Relaxed structures: YAlSi

Films of YAlSi with (110) faces were cut to different thicknesses. Each has the bulk's composition, and bare surfaces. Indices refer to the conventional cell of the ordered crystal (I41md). The in-plane lattice was held at the bulk's, and all atoms relaxed.

YAlSi (I41md), relaxed in LDA (our DFT code):
{"group": "I4_1md", "cell": {"a": 4.025, "c": 14.311}, "sites": [["Al", "4a", 0, 0, 0.5839], ["Si", "4a", 0, 0, 0.4195], ["Y", "4a", 0, 0, 0.9998]]}

The (110) surface of YAlSi (I41md), 4.3 Å film, relaxed in r2SCAN (our DFT code):
9
Lattice="5.8097 0 0 -2.9048 7.2118 0 0 0 15.8703" pbc="T T F"
Si 4.263 2.433 6.539
Y 1.587 3.58 6.547
Al -1.156 4.855 6.544
Y 2.905 0.09 7.935
Al 0 1.2 7.935
Si 2.905 5.957 7.935
Si 1.547 2.433 9.331
Y 4.222 3.58 9.323
Al 1.156 4.855 9.326

The (110) surface of YAlSi (I41md), 4.3 Å film, relaxed in PBEsol (VASP):
9
Lattice="5.7411 0 0 -2.8705 7.2146 0 0 0 15.8703" pbc="T T F"
Si 4.206 2.436 6.544
Y 1.591 3.569 6.556
Al -1.095 4.86 6.582
Y 2.871 0.113 7.935
Al 0 1.197 7.935
Si 2.871 5.954 7.935
Si 1.535 2.436 9.326
Y 4.15 3.569 9.314
Al 1.095 4.86 9.288

The (110) surface of YAlSi (I41md), 4.3 Å film, relaxed in LDA (our DFT code):
9
Lattice="5.6931 0 0 -2.8466 7.1539 0 0 0 15.8703" pbc="T T F"
Si 4.17 2.415 6.558
Y 1.577 3.539 6.568
Al -1.085 4.821 6.589
Y 2.847 0.111 7.935
Al 0 1.185 7.935
Si 2.847 5.902 7.935
Si 1.523 2.415 9.313
Y 4.117 3.539 9.302
Al 1.085 4.821 9.281

The (110) surface of YAlSi (I41md), 5.7 Å film, relaxed in r2SCAN (our DFT code):
12
Lattice="5.8097 0 0 -2.9048 7.2118 0 0 0 17.3055" pbc="T T F"
Al -1.235 4.855 6.493
Si 4.147 2.476 6.568
Y 1.485 3.616 6.692
Al -0.008 1.195 7.705
Y 2.91 0.023 7.87
Si 2.867 5.954 7.876
Si 1.415 2.348 9.429
Y -1.447 3.629 9.435
Al 1.445 4.801 9.601
Y 0.033 0.01 10.613
Si -0.21 6.082 10.737
Al 3.122 1.249 10.813

The (110) surface of YAlSi (I41md), 5.7 Å film, relaxed in PBEsol (VASP):
12
Lattice="5.7411 0 0 -2.8705 7.2146 0 0 0 17.3055" pbc="T T F"
Al -1.209 4.86 6.501
Si 4.063 2.48 6.614
Y 1.469 3.626 6.728
Al 0.009 1.189 7.684
Y 2.882 0.02 7.879
Si 2.833 5.952 7.891
Si 1.398 2.344 9.414
Y -1.424 3.627 9.427
Al 1.444 4.796 9.622
Y 0.034 0.018 10.578
Si -0.242 6.087 10.692
Al 3.097 1.253 10.805

The (110) surface of YAlSi (I41md), 5.7 Å film, relaxed in LDA (our DFT code):
12
Lattice="5.6931 0 0 -2.8466 7.1539 0 0 0 17.3055" pbc="T T F"
Al -1.197 4.821 6.519
Si 4.027 2.46 6.635
Y 1.454 3.596 6.744
Al 0.009 1.177 7.69
Y 2.858 0.021 7.884
Si 2.81 5.899 7.902
Si 1.387 2.322 9.403
Y -1.412 3.598 9.422
Al 1.433 4.754 9.616
Y 0.031 0.019 10.561
Si -0.243 6.037 10.671
Al 3.073 1.244 10.787

The (110) surface of YAlSi (I41md), 7.2 Å film, relaxed in r2SCAN (our DFT code):
15
Lattice="5.8097 0 0 -2.9048 7.2118 0 0 0 18.7406" pbc="T T F"
Si 4.239 2.456 6.486
Al -1.103 4.856 6.494
Y 1.608 3.6 6.585
Al 0.026 1.2 7.738
Si 2.966 5.982 7.813
Y 2.961 0.057 7.974
Si 1.452 2.398 9.37
Y 4.357 3.568 9.37
Al 1.452 4.833 9.37
Y 5.753 0.057 10.767
Si -0.061 5.982 10.928
Al 2.879 1.2 11.003
Y 1.297 3.6 12.155
Al -1.802 4.856 12.247
Si 4.476 2.456 12.255

The (110) surface of YAlSi (I41md), 7.2 Å film, relaxed in PBEsol (VASP):
15
Lattice="5.7411 0 0 -2.8705 7.2146 0 0 0 18.7406" pbc="T T F"
Si 4.172 2.457 6.513
Al -1.058 4.861 6.521
Y 1.602 3.598 6.619
Al 0.031 1.199 7.745
Si 2.941 5.983 7.829
Y 2.929 0.058 8.013
Si 1.435 2.402 9.37
Y 4.306 3.566 9.37
Al 1.435 4.836 9.37
Y 5.682 0.058 10.728
Si -0.071 5.983 10.912
Al 2.84 1.199 10.995
Y 1.269 3.598 12.122
Si 4.44 2.457 12.228
Al -1.812 4.861 12.22

The (110) surface of YAlSi (I41md), 7.2 Å film, relaxed in LDA (our DFT code):
15
Lattice="5.6931 0 0 -2.8466 7.1539 0 0 0 18.7406" pbc="T T F"
Si 4.132 2.436 6.544
Al -1.052 4.823 6.538
Y 1.582 3.568 6.642
Al 0.029 1.188 7.76
Si 2.918 5.932 7.847
Y 2.903 0.056 8.025
Si 1.423 2.381 9.37
Y 4.27 3.541 9.37
Al 1.423 4.794 9.37
Y 5.637 0.056 10.715
Si -0.071 5.932 10.894
Al 2.817 1.188 10.98
Y 1.265 3.568 12.099
Si 4.407 2.436 12.197
Al -1.794 4.823 12.203
